Relaxed structures: CaFe2PAs

One point defect at a time was put into CaFe2PAs: P vacancy; Fe vacancy; As vacancy. The perfect cell has 25 atoms. Its lattice was held, and the atoms relaxed.

A neutral P vacancy in CaFe2PAs (I4mm), 25-atom cell, spin-polarized, relaxed in PBE (VASP) (doubtful):
{"group": "I4", "cell": {"a": 8.715, "c": 10.23}, "sites": [["As", "2a", 0, 0, 0.2691], ["As", "8c", 0.1012, 0.3022, 0.7696], ["Ca", "2a", 0, 0, 0.9049], ["Ca", "8c", 0.1008, 0.2996, 0.4005], ["Fe", "4b", 0, 0.5, 0.1448], ["Fe", "8c", 0.0922, 0.816, 0.64], ["Fe", "8c", 0.0986, 0.7981, 0.1426], ["P", "8c", 0.1045, 0.3017, 0.0452]]}

A neutral Fe vacancy in CaFe2PAs (I4mm), 25-atom cell, relaxed in PBE (VASP):
24
Lattice="-1.9488 5.8464 -5.115 5.8464 1.9488 -5.115 -5.8464 -1.9488 -5.115" pbc="T T T"
Fe -1.907 3.885 -12.854
Fe -0.024 5.896 -12.874
As 0.125 3.901 -11.757
As -3.868 3.878 -11.587
Ca -1.96 1.976 -10.161
Ca 1.934 5.815 -10.219
P 0 0 -8.771
P 0.008 3.918 -8.756
P -3.896 3.878 -8.654
Fe -1.925 -0.05 -7.759
Fe -0.042 1.961 -7.739
Fe -1.929 3.947 -7.733
Fe 1.949 3.898 -7.735
Fe 0.012 5.861 -7.712
As -2.074 1.945 -6.642
As 1.92 1.968 -6.472
Ca -3.883 0.031 -5.104
Ca 0 0 -5.108
Ca 0.011 3.871 -5.046
P -1.957 1.929 -3.641
P 1.947 1.969 -3.539
Fe -1.96 -0.014 -2.597
Fe -0.02 1.899 -2.618
As 0 0 -1.319

A neutral As vacancy in CaFe2PAs (I4mm), 25-atom cell, spin-polarized, relaxed in PBE (VASP) (doubtful):
{"group": "I4", "cell": {"a": 8.715, "c": 10.23}, "sites": [["As", "8c", 0.1059, 0.3032, 0.566], ["Ca", "2a", 0, 0, 0.6981], ["Ca", "8c", 0.0992, 0.2945, 0.2034], ["Fe", "4b", 0, 0.5, 0.4416], ["Fe", "8c", 0.0921, 0.817, 0.9456], ["Fe", "8c", 0.0987, 0.7973, 0.4464], ["P", "2a", 0, 0, 0.345], ["P", "8c", 0.1015, 0.3032, 0.8406]]}
